Crystal record: MgZnHg2SeTe3 (Pmm2)

MgZnHg2SeTe3 was derived from MgZn3SeTe3 (Pmm2; itself made from ZnTe by substitution) by replacing 66.7% of the Zn by Hg in an ordered pattern.

The geometry is from PBEsol (VASP, 450 eV cutoff) under symmetry constraints. Single-point runs followed with G0W0@r2SCAN (VASP).

Computing times, on virtual CPUs of a shared Intel Xeon server
Method | k-points | One run
PBEsol (VASP) | 6×3×4 | 2.2 min on 1 CPU
HSE06 (VASP) | 4×2×3 | 3.8 min on 8 CPUs
HSEsol (VASP) | 4×2×3 | 5.1 min on 8 CPUs
G0W0@r2SCAN (VASP) | 3×2×2 | 1.7 h on 16 CPUs
evGW0@PBEsol (VASP) | 3×2×2 | 28 min on 16 CPUs
One run is the wall time to compute the 8-atom cell from scratch, at fixed geometry with those k-points, plus any analysis of its bands, orbitals and charges, which differs between methods. Semilocal runs correct the energies, forces and stresses of HSE06 (VASP) and HSEsol (VASP) for a coarse k-mesh, and a single run's time leaves them out.

The G0W0@r2SCAN gap is rough, as its basis and k-mesh aren't fully converged. Spin-orbit coupling is left out of the properties listed below, though the crystal holds Hg and Te.

The crystal is orthorhombic (Pmm2). Its primitive cell in JSON:
{"lattice_angstrom": [[4.4507, 0.0, 0.0], [0.0, 8.8899, 0.0], [0.0, 0.0, 6.2421]], "species": ["Mg", "Hg", "Hg", "Zn", "Se", "Te", "Te", "Te"], "fractional": [[0.5, 0.5, 0.0379], [0.0, 0.2501, 0.4918], [0.0, 0.7499, 0.4918], [0.5, 0.0, 0.985], [0.0, 0.5, 0.2477], [0.0, 0.0, 0.2178], [0.5, 0.2499, 0.7639], [0.5, 0.7501, 0.7639]]}

At 0 K, PBEsol finds no imaginary vibration at the zone centre. Its PBEsol energy of mixing from MgZn3SeTe3 and MgHg3SeTe3 in the Pmm2 structure is +7 meV/atom.

Property | PBEsol | G0W0@r2SCAN
Band gap (eV) | 0.23 | 1.16
Formation energy (eV/atom) | −0.419 | n/a
Volume per atom (Å³) | 30.87 | n/a
Bulk modulus (GPa) | 44 | n/a

The PBEsol gap is so narrow that the bands may be crossed or inverted. The self-consistent evGW0@PBEsol in the program VASP gives a band gap of 1.01 eV. GAM in the program VASP disagrees on the volume per atom, giving 34.40 Å³.